Relaxed structures: Ga2PAs

In Ga2PAs, every Ga atom was replaced by Al or In. Each began in the structure of Ga2PAs, and the atoms and the lattice relaxed within its symmetry.

Al2PAs (R3m), held on the lattice of Ga2PAs, relaxed in PBE (VASP):
{"group": "R3m", "cell": {"a": 3.977, "c": 19.491}, "sites": [["Al", "3a", 0, 0, 0.5026], ["Al", "3a", 0, 0, 0.9973], ["As", "3a", 0, 0, 0.3753], ["P", "3a", 0, 0, 0.8748]]}
